Relaxed structures: Hg3ZnTe4

Hydrostatic pressure was applied to Hg3ZnTe4. The atoms and the lattice relaxed at each pressure.

Hg3ZnTe4 (Amm2), relaxed in r2SCAN+D4 (our DFT code):
{"group": "Amm2", "cell": {"a": 4.537, "b": 9.109, "c": 12.878}, "sites": [["Hg", "2a", 0, 0, 0.5022], ["Hg", "4e", 0.5, 0.246, 0.7503], ["Te", "2b", 0.5, 0, 0.3742], ["Te", "2b", 0.5, 0, 0.8855], ["Te", "4d", 0, 0.239, 0.119], ["Zn", "2a", 0, 0, 0.9995]]}

Hg3ZnTe4 (Amm2), at 1 GPa, relaxed in r2SCAN (our DFT code):
{"group": "Amm2", "cell": {"a": 4.523, "b": 9.081, "c": 12.834}, "sites": [["Hg", "2a", 0, 0, 0.5022], ["Hg", "4e", 0.5, 0.2458, 0.7503], ["Te", "2b", 0.5, 0, 0.3741], ["Te", "2b", 0.5, 0, 0.8856], ["Te", "4d", 0, 0.2389, 0.119], ["Zn", "2a", 0, 0, 0.9994]]}

Hg3ZnTe4 (Amm2), at 1 GPa, relaxed in PBEsol (our DFT code):
{"group": "Amm2", "cell": {"a": 4.487, "b": 9.003, "c": 12.708}, "sites": [["Hg", "2a", 0, 0, 0.5023], ["Hg", "4e", 0.5, 0.2459, 0.7503], ["Te", "2b", 0.5, 0, 0.3742], ["Te", "2b", 0.5, 0, 0.8854], ["Te", "4d", 0, 0.239, 0.1192], ["Zn", "2a", 0, 0, 0.9991]]}

Hg3ZnTe4 (Amm2), at 1 GPa, relaxed in SOGGA11 (VASP):
{"group": "Amm2", "cell": {"a": 4.637, "b": 9.29, "c": 13.174}, "sites": [["Hg", "2a", 0, 0, 0.5016], ["Hg", "4e", 0.5, 0.2476, 0.7501], ["Te", "2b", 0.5, 0, 0.3752], ["Te", "2b", 0.5, 0, 0.8854], ["Te", "4d", 0, 0.239, 0.119], ["Zn", "2a", 0, 0, 0.9995]]}

Hg3ZnTe4 (Amm2), at 1 GPa, relaxed in r2SCAN+D4 (our DFT code):
{"group": "Amm2", "cell": {"a": 4.509, "b": 9.039, "c": 12.762}, "sites": [["Hg", "2a", 0, 0, 0.5021], ["Hg", "4e", 0.5, 0.2454, 0.7502], ["Te", "2b", 0.5, 0, 0.3741], ["Te", "2b", 0.5, 0, 0.8859], ["Te", "4d", 0, 0.2387, 0.1191], ["Zn", "2a", 0, 0, 0.9993]]}

Hg3ZnTe4 (Amm2), at 1 GPa, relaxed in HSE06 (VASP):
{"group": "Amm2", "cell": {"a": 4.539, "b": 9.053, "c": 12.808}, "sites": [["Hg", "2a", 0, 0, 0.5016], ["Hg", "4e", 0.5, 0.2471, 0.7498], ["Te", "2b", 0.5, 0, 0.3753], ["Te", "2b", 0.5, 0, 0.8844], ["Te", "4d", 0, 0.2397, 0.1201], ["Zn", "2a", 0, 0, 0.9988]]}

Hg3ZnTe4 (Amm2), at 2 GPa, relaxed in r2SCAN (our DFT code):
{"group": "Amm2", "cell": {"a": 4.499, "b": 9.014, "c": 12.722}, "sites": [["Hg", "2a", 0, 0, 0.5022], ["Hg", "4e", 0.5, 0.2453, 0.7502], ["Te", "2b", 0.5, 0, 0.3742], ["Te", "2b", 0.5, 0, 0.886], ["Te", "4d", 0, 0.2386, 0.1191], ["Zn", "2a", 0, 0, 0.9991]]}

Hg3ZnTe4 (Amm2), at 2 GPa, relaxed in PBEsol (our DFT code):
{"group": "Amm2", "cell": {"a": 4.457, "b": 8.947, "c": 12.623}, "sites": [["Hg", "2a", 0, 0, 0.5025], ["Hg", "4e", 0.5, 0.2454, 0.7503], ["Te", "2b", 0.5, 0, 0.3739], ["Te", "2b", 0.5, 0, 0.8857], ["Te", "4d", 0, 0.2387, 0.1191], ["Zn", "2a", 0, 0, 0.999]]}

Hg3ZnTe4 (Amm2), at 2 GPa, relaxed in SOGGA11 (VASP):
{"group": "Amm2", "cell": {"a": 4.593, "b": 9.206, "c": 13.055}, "sites": [["Hg", "2a", 0, 0, 0.5021], ["Hg", "4e", 0.5, 0.2471, 0.7502], ["Te", "2b", 0.5, 0, 0.3751], ["Te", "2b", 0.5, 0, 0.8854], ["Te", "4d", 0, 0.2387, 0.119], ["Zn", "2a", 0, 0, 0.9992]]}

Hg3ZnTe4 (Amm2), at 2 GPa, relaxed in r2SCAN+D4 (our DFT code):
{"group": "Amm2", "cell": {"a": 4.481, "b": 8.98, "c": 12.668}, "sites": [["Hg", "2a", 0, 0, 0.5023], ["Hg", "4e", 0.5, 0.2451, 0.7502], ["Te", "2b", 0.5, 0, 0.3741], ["Te", "2b", 0.5, 0, 0.8861], ["Te", "4d", 0, 0.2384, 0.1191], ["Zn", "2a", 0, 0, 0.999]]}

Hg3ZnTe4 (Amm2), at 2 GPa, relaxed in HSE06 (VASP):
{"group": "Amm2", "cell": {"a": 4.502, "b": 9.002, "c": 12.746}, "sites": [["Hg", "2a", 0, 0, 0.5019], ["Hg", "4e", 0.5, 0.2466, 0.7499], ["Te", "2b", 0.5, 0, 0.3749], ["Te", "2b", 0.5, 0, 0.8846], ["Te", "4d", 0, 0.2397, 0.1199], ["Zn", "2a", 0, 0, 0.9989]]}

Hg3ZnTe4 (Amm2), at 4 GPa, relaxed in r2SCAN (our DFT code):
{"group": "Amm2", "cell": {"a": 4.444, "b": 8.913, "c": 12.565}, "sites": [["Hg", "2a", 0, 0, 0.5026], ["Hg", "4e", 0.5, 0.2444, 0.7502], ["Te", "2b", 0.5, 0, 0.3738], ["Te", "2b", 0.5, 0, 0.8864], ["Te", "4d", 0, 0.2381, 0.119], ["Zn", "2a", 0, 0, 0.9988]]}

Hg3ZnTe4 (Amm2), at 4 GPa, relaxed in PBEsol (our DFT code):
{"group": "Amm2", "cell": {"a": 4.404, "b": 8.851, "c": 12.474}, "sites": [["Hg", "2a", 0, 0, 0.5029], ["Hg", "4e", 0.5, 0.2445, 0.7504], ["Te", "2b", 0.5, 0, 0.3736], ["Te", "2b", 0.5, 0, 0.8862], ["Te", "4d", 0, 0.2382, 0.1189], ["Zn", "2a", 0, 0, 0.9987]]}

Hg3ZnTe4 (Amm2), at 4 GPa, relaxed in SOGGA11 (VASP):
{"group": "Amm2", "cell": {"a": 4.519, "b": 9.067, "c": 12.85}, "sites": [["Hg", "2a", 0, 0, 0.5031], ["Hg", "4e", 0.5, 0.2466, 0.7502], ["Te", "2b", 0.5, 0, 0.3751], ["Te", "2b", 0.5, 0, 0.8852], ["Te", "4d", 0, 0.2379, 0.119], ["Zn", "2a", 0, 0, 0.9982]]}

Hg3ZnTe4 (Amm2), at 4 GPa, relaxed in r2SCAN+D4 (our DFT code):
{"group": "Amm2", "cell": {"a": 4.428, "b": 8.883, "c": 12.519}, "sites": [["Hg", "2a", 0, 0, 0.5026], ["Hg", "4e", 0.5, 0.2441, 0.7502], ["Te", "2b", 0.5, 0, 0.3736], ["Te", "2b", 0.5, 0, 0.8866], ["Te", "4d", 0, 0.238, 0.1189], ["Zn", "2a", 0, 0, 0.9988]]}

Hg3ZnTe4 (Amm2), at 4 GPa, relaxed in HSE06 (VASP):
{"group": "Amm2", "cell": {"a": 4.446, "b": 8.901, "c": 12.597}, "sites": [["Hg", "2a", 0, 0, 0.5022], ["Hg", "4e", 0.5, 0.2458, 0.75], ["Te", "2b", 0.5, 0, 0.3746], ["Te", "2b", 0.5, 0, 0.885], ["Te", "4d", 0, 0.2391, 0.1197], ["Zn", "2a", 0, 0, 0.9986]]}

Hg3ZnTe4 (Amm2), at 4 GPa, relaxed in LDA (CP2K):
{"group": "Amm2", "cell": {"a": 4.388, "b": 8.815, "c": 12.425}, "sites": [["Hg", "2a", 0, 0, 0.503], ["Hg", "4e", 0.5, 0.2445, 0.7503], ["Te", "2b", 0.5, 0, 0.3738], ["Te", "2b", 0.5, 0, 0.8865], ["Te", "4d", 0, 0.2376, 0.1189], ["Zn", "2a", 0, 0, 0.9985]]}
